Relaxed structures: InCu3O2

Films of InCu3O2 with (110) faces were cut to different thicknesses. Each has the bulk's composition, and bare surfaces. Indices refer to the conventional cell of the ordered crystal (Cmce). The in-plane lattice was held at the bulk's, and all atoms relaxed.

The (110) surface of InCu3O2 (Cmce), 4.6 Å film, relaxed in PBEsol:
12
Lattice="8.6562 0 0 0 4.6999 0 0 0 17.1107" pbc="T T F"
Cu 6.712 1.009 7.204
O 8.057 2.218 7.192
In 3.405 3.135 7.246
O 5.264 4.557 7.198
Cu 6.639 3.36 7.338
Cu 0.221 3.087 8.544
Cu 4.549 0.854 8.567
Cu 2.311 0.581 9.773
In 7.733 0.806 9.865
O 3.729 1.723 9.919
Cu 2.383 2.932 9.906
O 0.936 4.083 9.913

The (110) surface of InCu3O2 (Cmce), 6.9 Å film, relaxed in PBEsol:
18
Lattice="8.6562 0 0 0 4.6999 0 0 0 19.3988" pbc="T T F"
O 6.803 2.479 7.317
In 4.631 2.781 7.519
Cu 8.26 3.481 7.814
Cu 2.508 1.07 7.934
O 1.243 4.353 7.982
Cu 6.469 0.913 8.224
O 5.32 4.327 8.978
Cu 2.155 3.314 9.193
In 0 1.061 9.699
Cu 4.328 1.061 9.699
Cu 6.501 3.507 10.206
O 3.336 2.494 10.421
Cu 2.187 1.208 11.175
O 7.413 2.468 11.417
Cu 6.148 1.051 11.465
Cu 0.396 3.34 11.585
In 4.026 4.04 11.88
O 1.853 4.342 12.081

The (110) surface of InCu3O2 (Cmce), 6.9 Å film, relaxed in r2SCAN:
18
Lattice="8.8301 0 0 0 4.694 0 0 0 19.3988" pbc="T T F"
O 7.002 2.515 7.363
In 4.831 2.821 7.479
Cu 8.514 3.496 7.771
Cu 2.616 1.1 7.866
O 1.318 4.394 7.988
Cu 6.617 0.934 8.233
O 5.454 4.348 8.991
Cu 2.256 3.324 9.151
In 0 1.059 9.699
Cu 4.415 1.059 9.699
Cu 6.574 3.488 10.248
O 3.376 2.465 10.408
Cu 2.213 1.184 11.166
O 7.513 2.418 11.411
Cu 6.214 1.018 11.533
Cu 0.316 3.317 11.627
In 3.999 3.991 11.92
O 1.828 4.297 12.036

The (110) surface of InCu3O2 (Cmce), 9.2 Å film, relaxed in PBEsol:
24
Lattice="8.6562 0 0 0 4.6999 0 0 0 21.6869" pbc="T T F"
O 6.86 2.431 7.343
In 4.672 2.675 7.489
Cu 2.565 1.024 7.841
Cu 8.311 3.449 7.829
O 1.285 4.336 8.051
Cu 6.514 0.864 8.247
O 5.305 4.28 8.908
Cu 2.216 3.214 9.171
Cu 4.214 0.843 9.719
In 0.154 1.176 9.663
Cu 6.555 3.564 10.067
O 3.284 2.286 10.391
O 7.612 2.715 11.296
Cu 2.227 1.438 11.62
In 4.482 3.826 12.024
Cu 8.542 4.158 11.968
Cu 6.544 1.787 12.515
O 0.977 0.722 12.779
Cu 2.186 4.138 13.44
O 5.613 0.666 13.636
Cu 6.893 3.977 13.846
Cu 3.983 1.552 13.857
In 0.344 2.326 14.198
O 2.532 2.571 14.344

The (110) surface of InCu3O2 (Cmce), 9.2 Å film, relaxed in r2SCAN:
24
Lattice="8.8301 0 0 0 4.694 0 0 0 21.6869" pbc="T T F"
O 7.029 2.441 7.355
In 4.841 2.7 7.425
Cu 2.652 1.029 7.772
Cu 8.525 3.438 7.78
O 1.308 4.374 8.063
Cu 6.634 0.865 8.23
O 5.423 4.271 8.889
Cu 2.245 3.202 9.137
In 0.142 1.15 9.616
Cu 4.285 0.827 9.665
Cu 6.611 3.559 10.12
O 3.287 2.223 10.33
O 7.702 2.772 11.357
Cu 2.196 1.436 11.567
Cu 8.7 4.168 12.022
In 4.557 3.845 12.071
Cu 6.66 1.793 12.55
O 1.008 0.724 12.797
Cu 2.219 4.13 13.457
O 5.723 0.621 13.624
Cu 4.11 1.558 13.907
Cu 7.067 3.966 13.915
In 0.426 2.295 14.262
O 2.614 2.554 14.332
